Relaxed structures: MgLaPdSi2

In MgLaPdSi2, one Si atom in 10 was replaced by As or Sn. All runs used one cell of 25 atoms, in which the atoms and the lattice relaxed.

MgLaPdSi2 (I-4m2), relaxed in HSE06:
{"group": "I-4m2", "cell": {"a": 4.206, "c": 10.85}, "sites": [["La", "2a", 0, 0, 0], ["Mg", "2c", 0, 0.5, 0.25], ["Pd", "2d", 0, 0.5, 0.75], ["Si", "4e", 0, 0, 0.3908]]}

MgLaPdSi2 (I-4m2), relaxed in HSEsol:
{"group": "I-4m2", "cell": {"a": 4.174, "c": 10.771}, "sites": [["La", "2a", 0, 0, 0], ["Mg", "2c", 0, 0.5, 0.25], ["Pd", "2d", 0, 0.5, 0.75], ["Si", "4e", 0, 0, 0.3905]]}

As substituting for Si in MgLaPdSi2 (I-4m2), 1 in 10, relaxed in r2SCAN:
25
Lattice="6.3204 2.1263 -5.4226 -6.3204 -2.1263 -5.4226 -2.1072 6.3801 -5.4226" pbc="T T T"
Pd -2.109 4.361 -13.627
Mg 0 6.38 -13.566
La -4.204 4.262 -10.832
La -0.011 4.257 -10.845
La 4.204 8.498 -10.832
Si -6.312 2.123 -9.657
Si 2.098 2.131 -9.657
Si 2.099 6.367 -9.666
Si -2.107 2.127 -9.506
Mg -2.118 -0.058 -8.121
Pd -4.229 2.107 -8.139
Pd 0.015 2.147 -8.139
Mg -2.096 4.311 -8.121
Mg 2.121 4.255 -8.148
Pd 0 6.38 -8.133
Si -4.228 -0.009 -6.613
Si 0.005 0.028 -6.621
Si -4.219 4.226 -6.621
Si 0.015 4.262 -6.613
As 4.213 4.253 -6.549
La -2.107 2.127 -5.46
La 2.117 2.123 -5.422
Si 0.008 0.013 -4.243
Pd -2.105 -0.108 -2.782
Mg -0.015 2.125 -2.725

As substituting for Si in MgLaPdSi2 (I-4m2), 1 in 10, relaxed in PBEsol:
25
Lattice="6.2531 2.1001 -5.3919 -6.2531 -2.1001 -5.3919 -2.0849 6.3018 -5.3919" pbc="T T T"
Pd -2.087 4.281 -13.534
Mg 0 6.302 -13.49
La -4.16 4.208 -10.772
La -0.011 4.203 -10.784
La 4.159 8.395 -10.772
Si -6.247 2.098 -9.604
Si 2.078 2.103 -9.604
Si 2.076 6.291 -9.614
Si -2.085 2.101 -9.463
Mg -2.094 -0.054 -8.075
Pd -4.187 2.085 -8.09
Pd 0.017 2.116 -8.09
Mg 2.1 4.203 -8.104
Mg -2.075 4.255 -8.075
Pd 0 6.302 -8.088
Si -4.183 -0.007 -6.578
Si 0.004 0.025 -6.584
Si -4.173 4.177 -6.584
Si 0.014 4.209 -6.578
As 4.169 4.201 -6.515
La -2.085 2.101 -5.425
La 2.095 2.099 -5.392
Si 0.008 0.011 -4.222
Pd -2.082 -0.08 -2.75
Mg -0.016 2.098 -2.712

As substituting for Si in MgLaPdSi2 (I-4m2), 1 in 10, relaxed in HSE06:
25
Lattice="6.3003 2.1177 -5.4204 -6.3003 -2.1177 -5.4204 -2.1004 6.354 -5.4204" pbc="T T T"
Pd -2.103 4.325 -13.61
Mg 0 6.354 -13.559
La -4.192 4.245 -10.828
La -0.01 4.239 -10.84
La 4.191 8.463 -10.828
Si -6.293 2.115 -9.659
Si 2.093 2.121 -9.659
Si 2.093 6.342 -9.668
Si -2.1 2.118 -9.518
Mg -2.109 -0.055 -8.118
Pd -4.216 2.101 -8.138
Pd 0.016 2.135 -8.138
Mg 2.111 4.237 -8.146
Mg -2.091 4.291 -8.118
Pd 0 6.354 -8.129
Si -4.212 -0.007 -6.607
Si 0.004 0.028 -6.613
Si -4.205 4.208 -6.613
Si 0.012 4.244 -6.607
As 4.2 4.236 -6.545
La -2.1 2.118 -5.455
La 2.11 2.115 -5.42
Si 0.007 0.011 -4.247
Pd -2.098 -0.089 -2.769
Mg -0.011 2.116 -2.725

Sn substituting for Si in MgLaPdSi2 (I-4m2), 1 in 10, relaxed in r2SCAN:
25
Lattice="6.3792 2.1288 -5.4698 -6.3792 -2.1288 -5.4698 -2.1273 6.3892 -5.4698" pbc="T T T"
Pd -2.127 4.425 -13.766
Mg -0.001 6.389 -13.667
La -8.484 4.241 -10.919
La -4.276 4.279 -10.919
La 0.018 4.284 -10.941
Si -2.13 6.377 -9.761
Si 2.128 6.4 -9.761
Si -6.366 2.136 -9.723
Si 2.112 2.124 -9.723
Si -2.127 2.13 -9.603
Mg 1.972 4.278 -8.257
Mg -2.138 -0.034 -8.187
Pd -4.253 2.113 -8.174
Pd 0 2.147 -8.174
Mg -2.115 4.294 -8.187
Pd -0.001 6.389 -8.199
Sn 4.252 4.259 -6.75
Si 0.002 0.012 -6.676
Si -4.255 4.247 -6.676
Si -4.228 0.002 -6.631
Si -0.026 4.258 -6.631
La 2.108 2.105 -5.471
La -2.127 2.13 -5.44
Pd -2.127 -0.166 -2.827
Mg 0.154 2.111 -2.788

Sn substituting for Si in MgLaPdSi2 (I-4m2), 1 in 10, relaxed in PBEsol:
25
Lattice="6.3001 2.1051 -5.4441 -6.3001 -2.1051 -5.4441 -2.1005 6.3166 -5.4441" pbc="T T T"
Pd -2.1 4.361 -13.702
Mg 0 6.316 -13.602
La -8.377 4.191 -10.868
La -4.224 4.232 -10.868
La 0.019 4.236 -10.886
Si -6.285 2.113 -9.681
Si 2.085 2.098 -9.681
Si -2.103 6.303 -9.717
Si 2.102 6.33 -9.717
Si -2.1 2.106 -9.558
Mg 1.963 4.228 -8.223
Pd 0 6.316 -8.161
Mg -2.115 -0.036 -8.147
Pd -4.202 2.094 -8.135
Pd 0.002 2.117 -8.135
Mg -2.085 4.247 -8.147
Sn 4.2 4.211 -6.703
Si -4.184 0.002 -6.601
Si -0.001 0.01 -6.643
Si -4.2 4.201 -6.643
Si -0.017 4.209 -6.601
La -2.1 2.106 -5.421
La 2.08 2.08 -5.442
Pd -2.101 -0.149 -2.813
Mg 0.137 2.088 -2.779

Sn substituting for Si in MgLaPdSi2 (I-4m2), 1 in 10, relaxed in HSE06:
25
Lattice="6.3545 2.1195 -5.475 -6.3545 -2.1195 -5.475 -2.1192 6.3617 -5.475" pbc="T T T"
Pd -2.118 4.398 -13.775
Mg -0.001 6.361 -13.679
La -8.451 4.222 -10.93
La -4.26 4.261 -10.93
La 0.019 4.265 -10.949
Si -2.123 6.349 -9.776
Si 2.122 6.374 -9.776
Si -6.342 2.128 -9.741
Si 2.104 2.114 -9.741
Si -2.119 2.121 -9.626
Mg 1.968 4.257 -8.267
Mg -2.129 -0.031 -8.195
Pd -4.237 2.109 -8.182
Pd 0 2.132 -8.182
Mg -2.108 4.273 -8.195
Pd -0.001 6.361 -8.207
Si 0.001 0.009 -6.674
Si -4.238 4.233 -6.674
Sn 4.236 4.24 -6.75
Si -4.213 0.004 -6.633
Si -0.024 4.238 -6.633
La 2.098 2.096 -5.474
La -2.119 2.121 -5.446
Pd -2.119 -0.157 -2.825
Mg 0.15 2.104 -2.792

Sn substituting for Si in MgLaPdSi2 (I-4m2), 1 in 10, relaxed in HSEsol:
25
Lattice="6.3022 2.1037 -5.4343 -6.3022 -2.1037 -5.4343 -2.1015 6.3134 -5.4343" pbc="T T T"
Pd -2.101 4.359 -13.671
Mg -0.001 6.313 -13.578
La 0.019 4.233 -10.867
La -8.381 4.19 -10.85
La -4.224 4.229 -10.85
Si -6.289 2.112 -9.666
Si 2.087 2.097 -9.666
Si -2.105 6.301 -9.7
Si 2.104 6.326 -9.7
Si -2.101 2.105 -9.551
Mg 1.957 4.225 -8.205
Mg -2.113 -0.033 -8.134
Pd -4.203 2.093 -8.122
Pd 0.001 2.116 -8.122
Mg -2.089 4.242 -8.134
Pd -0.001 6.313 -8.146
Sn 4.201 4.208 -6.697
Si -4.181 0.004 -6.587
Si 0 0.009 -6.628
Si -4.202 4.2 -6.628
Si -0.021 4.206 -6.587
La -2.101 2.105 -5.408
La 2.081 2.08 -5.433
Pd -2.101 -0.15 -2.803
Mg 0.143 2.088 -2.771
